Computed properties of Hf4CN2 (I4/mmm)

The starting structure is that of Hf4N3 (I4/mmm), with 1/3 of the N replaced by C in one ordered arrangement.

How was it computed?
Structure relaxed by PBEsol in the program GPAW. Relaxed separately: the machine-learned potential SevenNet-0.

Computing times, on virtual CPUs of a shared server
Method | k-points | One run
PBEsol (GPAW) | 12×12×12 | 5.5 min on 8 CPUs
r2SCAN+rVV10 (VASP) | 12×12×12 | not given
SevenNet-0 | n/a | under 1 s on 1 CPU
One run is the wall time to compute the 7-atom cell from scratch, at fixed geometry with those k-points, plus any analysis of its bands, orbitals and charges, which differs between methods.

The density of states is a broadened average over interpolated bands, and can be 20% or more from the value at the Fermi level itself. The formation energy's elemental references include diamond-cubic C.

Where are the atoms?
The crystal is tetragonal (I4/mmm). Its primitive cell in POSCAR format:
Hf4CN2
1.0
-2.2582 2.2582 4.5884
2.2582 -2.2582 4.5884
2.2582 2.2582 -4.5884
C N Hf
1 2 4
Direct
0.5 0.5 0
0.75 0.25 0.5
0.25 0.75 0.5
0.261 0.261 0
0.5 0 0.5
0 0.5 0.5
0.739 0.739 0

What is known of its stability?
At 0 K, SevenNet-0 finds no imaginary vibration in a supercell of 56 atoms.

What does the calculation predict?
Property | Method and value
Formation energy (eV/atom) | PBEsol gives −1.395, SevenNet-0 gives −1.361
Volume per atom (Å³) | PBEsol gives 13.37, SevenNet-0 gives 13.69
Bulk modulus (GPa) | SevenNet-0 gives 208
Density of states at E_F (states/eV per atom) | PBEsol gives 0.46

It has no band gap in PBEsol, and the states at the Fermi level are mainly Hf d.